Relaxed structures: InGa4AlSb6

Biaxial strain was applied to InGa4AlSb6 in the (001) plane. Positive strain is tensile. Indices refer to the conventional cell of the ordered crystal (Cm). The atoms and the rest of the lattice relaxed, so that the only stress is the imposed one.

InGa4AlSb6 (Cm), relaxed in r2SCAN (VASP):
{"group": "Cm", "cell": {"a": 14.567, "b": 4.402, "c": 12.406, "beta": 115.19}, "sites": [["Al", "2a", 0.3346, 0, 0.6721], ["Ga", "2a", 0.1659, 0.5, 0.834], ["Ga", "2a", 0.3342, 0, 0.1627], ["Ga", "2a", 0.4982, 0.5, 0.9955], ["Ga", "2a", 0.4999, 0.5, 0.5035], ["In", "2a", 0.1672, 0.5, 0.3323], ["Sb", "2a", 0.1653, 0, 0.9574], ["Sb", "2a", 0.1673, 0, 0.4701], ["Sb", "2a", 0.3319, 0.5, 0.7928], ["Sb", "2a", 0.342, 0.5, 0.2892], ["Sb", "2a", 0.4947, 0, 0.1139], ["Sb", "2a", 0.4988, 0, 0.6265]]}

InGa4AlSb6 (Cm), relaxed in LDA (CP2K):
{"group": "Cm", "cell": {"a": 14.376, "b": 4.349, "c": 12.233, "beta": 115.17}, "sites": [["Al", "2a", 0.3347, 0, 0.6721], ["Ga", "2a", 0.1659, 0.5, 0.834], ["Ga", "2a", 0.334, 0, 0.1627], ["Ga", "2a", 0.4985, 0.5, 0.9957], ["Ga", "2a", 0.4997, 0.5, 0.5036], ["In", "2a", 0.1672, 0.5, 0.3323], ["Sb", "2a", 0.1654, 0, 0.9573], ["Sb", "2a", 0.1673, 0, 0.47], ["Sb", "2a", 0.332, 0.5, 0.7927], ["Sb", "2a", 0.3418, 0.5, 0.2891], ["Sb", "2a", 0.4947, 0, 0.1139], ["Sb", "2a", 0.4988, 0, 0.6265]]}

InGa4AlSb6 (Cm), -3% biaxial strain in the (001) plane, relaxed in r2SCAN (VASP):
{"group": "Cm", "cell": {"a": 14.131, "b": 4.27, "c": 12.647, "beta": 114.75}, "sites": [["Al", "2a", 0.3339, 0, 0.6719], ["Ga", "2a", 0.1647, 0.5, 0.8332], ["Ga", "2a", 0.3326, 0, 0.1622], ["Ga", "2a", 0.4974, 0.5, 0.995], ["Ga", "2a", 0.4987, 0.5, 0.5027], ["In", "2a", 0.1654, 0.5, 0.331], ["Sb", "2a", 0.1663, 0, 0.9577], ["Sb", "2a", 0.1691, 0, 0.471], ["Sb", "2a", 0.3332, 0.5, 0.7941], ["Sb", "2a", 0.3433, 0.5, 0.2899], ["Sb", "2a", 0.4954, 0, 0.1143], ["Sb", "2a", 0.4998, 0, 0.6269]]}

InGa4AlSb6 (Cm), -3% biaxial strain in the (001) plane, relaxed in PBE (VASP):
{"group": "Cm", "cell": {"a": 14.301, "b": 4.326, "c": 12.783, "beta": 114.71}, "sites": [["Al", "2a", 0.3337, 0, 0.6718], ["Ga", "2a", 0.1647, 0.5, 0.8331], ["Ga", "2a", 0.3328, 0, 0.1624], ["Ga", "2a", 0.4973, 0.5, 0.9947], ["Ga", "2a", 0.4985, 0.5, 0.503], ["In", "2a", 0.1657, 0.5, 0.3315], ["Sb", "2a", 0.1665, 0, 0.9577], ["Sb", "2a", 0.1691, 0, 0.4712], ["Sb", "2a", 0.3331, 0.5, 0.7933], ["Sb", "2a", 0.3433, 0.5, 0.29], ["Sb", "2a", 0.4958, 0, 0.1145], ["Sb", "2a", 0.4994, 0, 0.627]]}

InGa4AlSb6 (Cm), -3% biaxial strain in the (001) plane, relaxed in LDA (CP2K):
{"group": "Cm", "cell": {"a": 13.945, "b": 4.219, "c": 12.484, "beta": 114.72}, "sites": [["Al", "2a", 0.166, 0.5, 0.328], ["Ga", "2a", 0.0015, 0, 0.4973], ["Ga", "2a", 0.0025, 0, 0.0049], ["Ga", "2a", 0.1675, 0.5, 0.8377], ["Ga", "2a", 0.3355, 0, 0.1669], ["In", "2a", 0.3346, 0, 0.669], ["Sb", "2a", 0.0002, 0.5, 0.3731], ["Sb", "2a", 0.0045, 0.5, 0.8855], ["Sb", "2a", 0.1566, 0, 0.7101], ["Sb", "2a", 0.1667, 0, 0.206], ["Sb", "2a", 0.3308, 0.5, 0.529], ["Sb", "2a", 0.3335, 0.5, 0.0424]]}

InGa4AlSb6 (Cm), -1.5% biaxial strain in the (001) plane, relaxed in r2SCAN (VASP):
{"group": "Cm", "cell": {"a": 14.349, "b": 4.336, "c": 12.525, "beta": 114.99}, "sites": [["Al", "2a", 0.3343, 0, 0.6719], ["Ga", "2a", 0.1654, 0.5, 0.8338], ["Ga", "2a", 0.3336, 0, 0.1626], ["Ga", "2a", 0.4977, 0.5, 0.9952], ["Ga", "2a", 0.4994, 0.5, 0.5031], ["In", "2a", 0.1663, 0.5, 0.3315], ["Sb", "2a", 0.1658, 0, 0.9578], ["Sb", "2a", 0.1681, 0, 0.4704], ["Sb", "2a", 0.3324, 0.5, 0.7933], ["Sb", "2a", 0.3426, 0.5, 0.2896], ["Sb", "2a", 0.4949, 0, 0.114], ["Sb", "2a", 0.4994, 0, 0.6268]]}

InGa4AlSb6 (Cm), -1.5% biaxial strain in the (001) plane, relaxed in PBE (VASP):
{"group": "Cm", "cell": {"a": 14.522, "b": 4.393, "c": 12.663, "beta": 114.95}, "sites": [["Al", "2a", 0.1659, 0.5, 0.3283], ["Ga", "2a", 0.0008, 0, 0.4964], ["Ga", "2a", 0.0022, 0, 0.0051], ["Ga", "2a", 0.1664, 0.5, 0.8372], ["Ga", "2a", 0.3345, 0, 0.1664], ["In", "2a", 0.3335, 0, 0.668], ["Sb", "2a", 0.001, 0.5, 0.3731], ["Sb", "2a", 0.0048, 0.5, 0.8858], ["Sb", "2a", 0.1575, 0, 0.7103], ["Sb", "2a", 0.1675, 0, 0.2075], ["Sb", "2a", 0.3318, 0.5, 0.5294], ["Sb", "2a", 0.3339, 0.5, 0.0425]]}

InGa4AlSb6 (Cm), -1.5% biaxial strain in the (001) plane, relaxed in LDA (CP2K):
{"group": "Cm", "cell": {"a": 14.16, "b": 4.284, "c": 12.357, "beta": 114.95}, "sites": [["Al", "2a", 0.3344, 0, 0.6721], ["Ga", "2a", 0.1653, 0.5, 0.8336], ["Ga", "2a", 0.3333, 0, 0.1625], ["Ga", "2a", 0.498, 0.5, 0.9954], ["Ga", "2a", 0.4991, 0.5, 0.5032], ["In", "2a", 0.1664, 0.5, 0.3317], ["Sb", "2a", 0.1659, 0, 0.9574], ["Sb", "2a", 0.1682, 0, 0.4705], ["Sb", "2a", 0.3326, 0.5, 0.7933], ["Sb", "2a", 0.3426, 0.5, 0.2895], ["Sb", "2a", 0.4951, 0, 0.1142], ["Sb", "2a", 0.4993, 0, 0.6267]]}

InGa4AlSb6 (Cm), +1.5% biaxial strain in the (001) plane, relaxed in r2SCAN (VASP):
{"group": "Cm", "cell": {"a": 14.786, "b": 4.468, "c": 12.289, "beta": 115.39}, "sites": [["Al", "2a", 0.1653, 0.5, 0.328], ["Ga", "2a", 0.0013, 0, 0.0044], ["Ga", "2a", 0.1653, 0.5, 0.8372], ["Ga", "2a", 0.3335, 0, 0.1658], ["Ga", "2a", 0.4999, 0.5, 0.4958], ["In", "2a", 0.3321, 0, 0.6671], ["Sb", "2a", 0.0016, 0.5, 0.3734], ["Sb", "2a", 0.0056, 0.5, 0.8864], ["Sb", "2a", 0.1587, 0, 0.7111], ["Sb", "2a", 0.1685, 0, 0.2079], ["Sb", "2a", 0.3336, 0.5, 0.5303], ["Sb", "2a", 0.3348, 0.5, 0.0428]]}

InGa4AlSb6 (Cm), +1.5% biaxial strain in the (001) plane, relaxed in PBE (VASP):
{"group": "Cm", "cell": {"a": 14.965, "b": 4.527, "c": 12.424, "beta": 115.36}, "sites": [["Al", "2a", 0.1652, 0.5, 0.328], ["Ga", "2a", 0.0012, 0, 0.0044], ["Ga", "2a", 0.1653, 0.5, 0.837], ["Ga", "2a", 0.3335, 0, 0.1659], ["Ga", "2a", 0.4999, 0.5, 0.4958], ["In", "2a", 0.332, 0, 0.6666], ["Sb", "2a", 0.002, 0.5, 0.3735], ["Sb", "2a", 0.0054, 0.5, 0.8861], ["Sb", "2a", 0.1589, 0, 0.7111], ["Sb", "2a", 0.1684, 0, 0.2085], ["Sb", "2a", 0.3332, 0.5, 0.53], ["Sb", "2a", 0.3348, 0.5, 0.043]]}

InGa4AlSb6 (Cm), +1.5% biaxial strain in the (001) plane, relaxed in LDA (CP2K):
{"group": "Cm", "cell": {"a": 14.592, "b": 4.415, "c": 12.111, "beta": 115.36}, "sites": [["Al", "2a", 0.1651, 0.5, 0.3278], ["Ga", "2a", 0.0011, 0, 0.0041], ["Ga", "2a", 0.1655, 0.5, 0.837], ["Ga", "2a", 0.3335, 0, 0.1655], ["Ga", "2a", 0.4998, 0.5, 0.496], ["In", "2a", 0.332, 0, 0.6672], ["Sb", "2a", 0.0015, 0.5, 0.3736], ["Sb", "2a", 0.0057, 0.5, 0.8863], ["Sb", "2a", 0.1588, 0, 0.7112], ["Sb", "2a", 0.1686, 0, 0.2079], ["Sb", "2a", 0.3335, 0.5, 0.5304], ["Sb", "2a", 0.3349, 0.5, 0.0429]]}

InGa4AlSb6 (Cm), +3% biaxial strain in the (001) plane, relaxed in r2SCAN (VASP):
{"group": "Cm", "cell": {"a": 15.005, "b": 4.534, "c": 12.176, "beta": 115.56}, "sites": [["Al", "2a", 0.335, 0, 0.6721], ["Ga", "2a", 0.0006, 0, 0.5044], ["Ga", "2a", 0.1668, 0.5, 0.8346], ["Ga", "2a", 0.3352, 0, 0.1631], ["Ga", "2a", 0.4989, 0.5, 0.9958], ["In", "2a", 0.1686, 0.5, 0.3335], ["Sb", "2a", 0.1649, 0, 0.9571], ["Sb", "2a", 0.1659, 0, 0.4693], ["Sb", "2a", 0.331, 0.5, 0.7916], ["Sb", "2a", 0.3409, 0.5, 0.2886], ["Sb", "2a", 0.4941, 0, 0.1135], ["Sb", "2a", 0.4981, 0, 0.6264]]}

InGa4AlSb6 (Cm), +3% biaxial strain in the (001) plane, relaxed in PBE (VASP):
{"group": "Cm", "cell": {"a": 15.187, "b": 4.594, "c": 12.309, "beta": 115.53}, "sites": [["Al", "2a", 0.165, 0.5, 0.328], ["Ga", "2a", 0.0009, 0, 0.0042], ["Ga", "2a", 0.1649, 0.5, 0.8369], ["Ga", "2a", 0.3332, 0, 0.1657], ["Ga", "2a", 0.4996, 0.5, 0.4955], ["In", "2a", 0.3314, 0, 0.6659], ["Sb", "2a", 0.0024, 0.5, 0.3737], ["Sb", "2a", 0.0056, 0.5, 0.8862], ["Sb", "2a", 0.1594, 0, 0.7115], ["Sb", "2a", 0.1688, 0, 0.2091], ["Sb", "2a", 0.3338, 0.5, 0.5302], ["Sb", "2a", 0.335, 0.5, 0.0432]]}

InGa4AlSb6 (Cm), +3% biaxial strain in the (001) plane, relaxed in LDA (CP2K):
{"group": "Cm", "cell": {"a": 14.808, "b": 4.48, "c": 11.991, "beta": 115.54}, "sites": [["Al", "2a", 0.1649, 0.5, 0.3278], ["Ga", "2a", 0.0008, 0, 0.0039], ["Ga", "2a", 0.1649, 0.5, 0.8368], ["Ga", "2a", 0.3331, 0, 0.1652], ["Ga", "2a", 0.4994, 0.5, 0.4956], ["In", "2a", 0.3314, 0, 0.6666], ["Sb", "2a", 0.0019, 0.5, 0.3737], ["Sb", "2a", 0.0059, 0.5, 0.8865], ["Sb", "2a", 0.1593, 0, 0.7116], ["Sb", "2a", 0.169, 0, 0.2085], ["Sb", "2a", 0.3341, 0.5, 0.5308], ["Sb", "2a", 0.3352, 0.5, 0.043]]}

InGa4AlSb6 (Cm), +3% biaxial strain in the (001) plane, other dimensions held, relaxed in r2SCAN (VASP):
{"group": "Cm", "cell": {"a": 15.005, "b": 4.534, "c": 12.475, "beta": 115.85}, "sites": [["Al", "2a", 0.3349, 0, 0.6721], ["Ga", "2a", 0.0005, 0, 0.504], ["Ga", "2a", 0.1666, 0.5, 0.8345], ["Ga", "2a", 0.335, 0, 0.1631], ["Ga", "2a", 0.4987, 0.5, 0.996], ["In", "2a", 0.1682, 0.5, 0.3336], ["Sb", "2a", 0.1649, 0, 0.957], ["Sb", "2a", 0.1663, 0, 0.4692], ["Sb", "2a", 0.3314, 0.5, 0.7918], ["Sb", "2a", 0.3409, 0.5, 0.2887], ["Sb", "2a", 0.4943, 0, 0.1138], ["Sb", "2a", 0.4982, 0, 0.6262]]}

InGa4AlSb6 (Cm), +3% biaxial strain in the (001) plane, other dimensions held, relaxed in PBE (VASP):
{"group": "Cm", "cell": {"a": 15.186, "b": 4.594, "c": 12.612, "beta": 115.83}, "sites": [["Al", "2a", 0.1651, 0.5, 0.328], ["Ga", "2a", 0.0012, 0, 0.0042], ["Ga", "2a", 0.165, 0.5, 0.8367], ["Ga", "2a", 0.3334, 0, 0.1659], ["Ga", "2a", 0.4997, 0.5, 0.4958], ["In", "2a", 0.3317, 0, 0.6658], ["Sb", "2a", 0.0023, 0.5, 0.3738], ["Sb", "2a", 0.0054, 0.5, 0.886], ["Sb", "2a", 0.1594, 0, 0.7113], ["Sb", "2a", 0.1686, 0, 0.209], ["Sb", "2a", 0.3334, 0.5, 0.5303], ["Sb", "2a", 0.3349, 0.5, 0.0432]]}

InGa4AlSb6 (Cm), +3% biaxial strain in the (001) plane, other dimensions held, relaxed in LDA (CP2K):
{"group": "Cm", "cell": {"a": 14.807, "b": 4.48, "c": 12.3, "beta": 115.83}, "sites": [["Al", "2a", 0.165, 0.5, 0.3278], ["Ga", "2a", 0.001, 0, 0.0038], ["Ga", "2a", 0.1651, 0.5, 0.8368], ["Ga", "2a", 0.3334, 0, 0.1654], ["Ga", "2a", 0.4996, 0.5, 0.496], ["In", "2a", 0.3318, 0, 0.6664], ["Sb", "2a", 0.0017, 0.5, 0.374], ["Sb", "2a", 0.0057, 0.5, 0.8862], ["Sb", "2a", 0.1593, 0, 0.7114], ["Sb", "2a", 0.1686, 0, 0.2082], ["Sb", "2a", 0.3337, 0.5, 0.5309], ["Sb", "2a", 0.3351, 0.5, 0.0431]]}
